Monoclinic In3Al2Sb3P2 from first principles

In3Al2Sb3P2 was built from In3Ga2Sb5 (C2/m; itself made from InSb by substitution) by replacing Ga by Au, then replacing 40% of the Sb by P in an ordered pattern, then replacing Au by Al.

Method
We optimised the atoms and lattice with plane-wave PBEsol in VASP, keeping the symmetry. We then ran MGGAC (VASP) on the result. For comparison we relaxed it with the machine-learned potential PET-MAD-S 1.6.

Computing times, on virtual CPUs of a shared Intel Xeon server
Method | k-points | One run
PBEsol (VASP) | 8×8×8 | 2.9 min on 6 CPUs
r2SCAN (VASP) | 8×8×8 | 4.5 min on 8 CPUs
MGGAC (VASP) | 8×8×8 | 3.3 min on 8 CPUs
PET-MAD-S 1.6 | n/a | under 1 s on 1 CPU
One run is the wall time to compute the 10-atom cell from scratch, at fixed geometry with those k-points, plus any analysis of its bands, orbitals and charges, which differs between methods.

The formation energy's elemental references include orthorhombic P. MGGAC is a meta-GGA whose exchange comes from a model hole and depends on the kinetic energy density alone. The density of states is a broadened average over interpolated bands, and can be 20% or more from the value at the Fermi level itself.

Structure
The crystal is monoclinic (C2/m). Its primitive cell in POSCAR format:
In3Al2Sb3P2
1.0
0 -3.6643 0
-7.2295 1.8321 0.2558
-1.6627 1.8321 -8.4989
Al In Sb P
2 3 3 2
Direct
0.2187 0.163 0.2745
0.7813 0.837 0.7255
0 0.5 0.5
0.6152 0.3372 0.8932
0.3848 0.6628 0.1068
0.3781 0.1572 0.599
0 0 0
0.6219 0.8428 0.401
0.2093 0.6174 0.8011
0.7907 0.3826 0.1989

Stability
At 0 K, PET-MAD-S 1.6 finds no imaginary vibration in a supercell of 20 atoms.

Properties
Formation energy (eV/atom): PBEsol gives −0.056, PET-MAD-S 1.6 gives −0.076
Volume per atom (Å³): PBEsol gives 22.67, PET-MAD-S 1.6 gives 23.12
Bulk modulus (GPa): PET-MAD-S 1.6 gives 63
Density of states at E_F (states/eV per atom): PBEsol gives 0.35, MGGAC gives 0.27

It has no band gap in PBEsol. With 10×10×10 k-points in place of 8×8×8, PBEsol gives a density of states at E_F of 0.38 states/eV per atom.